Relaxed structures: W2MoCo3

One point defect at a time was put into W2MoCo3: Co vacancy (next to 6 Co, 1 Mo and 5 W); Mo vacancy; Mo-on-W antisite (next to 9 Co, 1 Mo and 2 W). The perfect cell has 36 atoms. Its lattice was held, and the atoms relaxed.

A neutral Co vacancy (next to 6 Co, 1 Mo and 5 W) in W2MoCo3 (Pmm2), 36-atom cell, relaxed in r2SCAN:
{"group": "Amm2", "cell": {"a": 8.014, "b": 7.074, "c": 16.476}, "sites": [["Co", "2a", 0, 0, 0.3365], ["Co", "4c", 0.3296, 0, 0.3374], ["Co", "4c", 0.3419, 0, 0.8401], ["Co", "4e", 0.5, 0.2439, 0.4173], ["Co", "4e", 0.5, 0.2495, 0.0794], ["Co", "8f", 0.167, 0.2464, 0.0779], ["Co", "8f", 0.1674, 0.2453, 0.9157], ["Mo", "2a", 0, 0, 0.1649], ["Mo", "2a", 0, 0, 0.6558], ["Mo", "4c", 0.3277, 0, 0.1638], ["Mo", "4c", 0.3326, 0, 0.66], ["W", "2a", 0, 0, 0.4891], ["W", "2a", 0, 0, 0.9889], ["W", "4c", 0.3298, 0, 0.4905], ["W", "4c", 0.3348, 0, 0.9908], ["W", "4e", 0.5, 0.2465, 0.2636], ["W", "8f", 0.1638, 0.2363, 0.7667]]}

A neutral Co vacancy (next to 6 Co, 1 Mo and 5 W) in W2MoCo3 (Pmm2), 36-atom cell, relaxed in PBEsol:
{"group": "Amm2", "cell": {"a": 7.991, "b": 7.062, "c": 16.361}, "sites": [["Co", "2b", 0.5, 0, 0.1647], ["Co", "4c", 0.1575, 0, 0.6598], ["Co", "4c", 0.1716, 0, 0.1634], ["Co", "4d", 0, 0.2444, 0.0829], ["Co", "4d", 0, 0.2485, 0.4199], ["Co", "8f", 0.3329, 0.2472, 0.4216], ["Co", "8f", 0.3329, 0.2457, 0.5843], ["Mo", "2b", 0.5, 0, 0.3351], ["Mo", "2b", 0.5, 0, 0.8449], ["Mo", "4c", 0.1661, 0, 0.8407], ["Mo", "4c", 0.1729, 0, 0.3357], ["W", "2b", 0.5, 0, 0.0112], ["W", "2b", 0.5, 0, 0.5107], ["W", "4c", 0.1656, 0, 0.5085], ["W", "4c", 0.1694, 0, 0.0092], ["W", "4d", 0, 0.2464, 0.2365], ["W", "8f", 0.3364, 0.2343, 0.7337]]}

A neutral Mo vacancy in W2MoCo3 (Pmm2), 36-atom cell, spin-polarized, relaxed in r2SCAN:
{"group": "Amm2", "cell": {"a": 8.014, "b": 7.074, "c": 16.476}, "sites": [["Co", "2a", 0, 0, 0.3489], ["Co", "2a", 0, 0, 0.8389], ["Co", "4c", 0.3292, 0, 0.8359], ["Co", "4c", 0.3369, 0, 0.3468], ["Co", "4e", 0.5, 0.2422, 0.0786], ["Co", "4e", 0.5, 0.2463, 0.9132], ["Co", "8f", 0.1624, 0.241, 0.0791], ["Co", "8f", 0.1688, 0.2483, 0.9122], ["Mo", "2a", 0, 0, 0.6641], ["Mo", "4c", 0.3226, 0, 0.1623], ["Mo", "4c", 0.3283, 0, 0.6637], ["W", "2a", 0, 0, 0.4975], ["W", "2a", 0, 0, 0.9951], ["W", "4c", 0.3317, 0, 0.9903], ["W", "4c", 0.3328, 0, 0.4973], ["W", "4e", 0.5, 0.2427, 0.2608], ["W", "8f", 0.1623, 0.226, 0.258]]}

A neutral Mo vacancy in W2MoCo3 (Pmm2), 36-atom cell, spin-polarized, relaxed in PBEsol:
{"group": "Amm2", "cell": {"a": 7.991, "b": 7.062, "c": 16.361}, "sites": [["Co", "2b", 0.5, 0, 0.1578], ["Co", "2b", 0.5, 0, 0.667], ["Co", "4c", 0.1668, 0, 0.6656], ["Co", "4c", 0.1717, 0, 0.157], ["Co", "4d", 0, 0.2442, 0.4205], ["Co", "4d", 0, 0.2481, 0.584], ["Co", "8f", 0.3333, 0.2482, 0.9201], ["Co", "8f", 0.3369, 0.2442, 0.5831], ["Mo", "2b", 0.5, 0, 0.8371], ["Mo", "4c", 0.1641, 0, 0.8358], ["Mo", "4c", 0.1824, 0, 0.3418], ["W", "2b", 0.5, 0, 0.0092], ["W", "2b", 0.5, 0, 0.498], ["W", "4c", 0.1666, 0, 0.0061], ["W", "4c", 0.1677, 0, 0.5112], ["W", "4d", 0, 0.2376, 0.2374], ["W", "8f", 0.3358, 0.237, 0.24]]}

A neutral Mo-on-W antisite (next to 9 Co, 1 Mo and 2 W) in W2MoCo3 (Pmm2), 36-atom cell, relaxed in r2SCAN:
{"group": "Amm2", "cell": {"a": 8.014, "b": 7.074, "c": 16.476}, "sites": [["Co", "2a", 0, 0, 0.3385], ["Co", "2a", 0, 0, 0.8388], ["Co", "4c", 0.3334, 0, 0.8385], ["Co", "4c", 0.3334, 0, 0.3386], ["Co", "4e", 0.5, 0.2477, 0.9176], ["Co", "4e", 0.5, 0.2485, 0.0781], ["Co", "8f", 0.167, 0.2484, 0.5785], ["Co", "8f", 0.1671, 0.2489, 0.4174], ["Mo", "2a", 0, 0, 0.16], ["Mo", "2a", 0, 0, 0.6612], ["Mo", "2a", 0, 0, 0.9912], ["Mo", "4c", 0.3323, 0, 0.1607], ["Mo", "4c", 0.3344, 0, 0.6607], ["W", "2a", 0, 0, 0.4906], ["W", "4c", 0.3302, 0, 0.9906], ["W", "4c", 0.3344, 0, 0.4907], ["W", "4e", 0.5, 0.2497, 0.2642], ["W", "8f", 0.1666, 0.25, 0.2642]]}

A neutral Mo-on-W antisite (next to 9 Co, 1 Mo and 2 W) in W2MoCo3 (Pmm2), 36-atom cell, relaxed in PBEsol:
{"group": "Amm2", "cell": {"a": 7.991, "b": 7.062, "c": 16.361}, "sites": [["Co", "2b", 0.5, 0, 0.1619], ["Co", "2b", 0.5, 0, 0.6617], ["Co", "4c", 0.1666, 0, 0.662], ["Co", "4c", 0.1667, 0, 0.1619], ["Co", "4d", 0, 0.2482, 0.5826], ["Co", "4d", 0, 0.249, 0.4213], ["Co", "8f", 0.3331, 0.2488, 0.9209], ["Co", "8f", 0.3332, 0.2492, 0.0827], ["Mo", "2b", 0.5, 0, 0.3401], ["Mo", "2b", 0.5, 0, 0.5086], ["Mo", "2b", 0.5, 0, 0.839], ["Mo", "4c", 0.1659, 0, 0.8393], ["Mo", "4c", 0.1675, 0, 0.3394], ["W", "2b", 0.5, 0, 0.009], ["W", "4c", 0.1659, 0, 0.009], ["W", "4c", 0.1694, 0, 0.509], ["W", "4d", 0, 0.2496, 0.2361], ["W", "8f", 0.3334, 0.25, 0.7361]]}
